Computed properties of La2TeSO2 (C2/m)

La2TeSO2 was modelled from LaSO (Cmce) by making a 4 + 4 superlattice of S and Te (001) planes.

Method
The geometry is from r2SCAN (VASP, 520 eV cutoff) under symmetry constraints. Single-point runs followed with the hybrid HSE06 (VASP). Values from PBEsol (VASP) follow a separate relaxation.

Computing times, on virtual CPUs of a shared Intel Xeon server
Method | k-points | One run
r2SCAN (VASP) | 4×4×2 | 10 min on 16 CPUs
PBEsol (VASP) | 4×4×2 | 5.2 min on 12 CPUs
HSE06 (VASP) | 2×2×1 | 4.3 min on 12 CPUs
One run is the wall time to compute the 24-atom cell from scratch, at fixed geometry with those k-points, plus any analysis of its bands, orbitals and charges, which differs between methods.

Spin-orbit coupling is left out of the properties listed below, though the crystal holds Te. The formation energy's elemental references include the S8 molecule.

Structure
data_La2TeSO2
_symmetry_space_group_name_H-M 'C2/m'
_symmetry_Int_Tables_number 12
_cell_length_a 6.175
_cell_length_b 13.714
_cell_length_c 12.253
_cell_angle_alpha 90
_cell_angle_beta 90.26
_cell_angle_gamma 90
loop_
_atom_site_label
_atom_site_fract_x
_atom_site_fract_y
_atom_site_fract_z
O1 0.2533 0.2511 0.1214
O2 0.2666 0.252 0.3704
Te1 0.631 0 0.301
S1 0.3565 0 0.1585
Te2 0.1707 0 0.4283
S2 0.8857 0 0.0652
La1 0 0.3393 0
La2 0 0.322 0.5
La3 0.0147 0.1686 0.2407

La has 4 O at 2.37 to 2.50 Å.

Properties
Method | Band gap (eV) | Formation energy (eV/atom) | Volume per atom (Å³) | Harmonic-mean electron mass (m_e)
r2SCAN | 0.58 | −2.791 | 21.62 | 0.376
HSE06 | 1.06 | n/a | n/a | n/a
PBEsol | 0.16 | −2.580 | 20.84 | n/a

In r2SCAN the gap is indirect; the valence edge is mainly Te p and S p; the conduction edge is mainly Te p and S p.

Stability
At 0 K, the machine-learned potential SevenNet-l3i5 finds no imaginary vibration in a supercell of 48 atoms.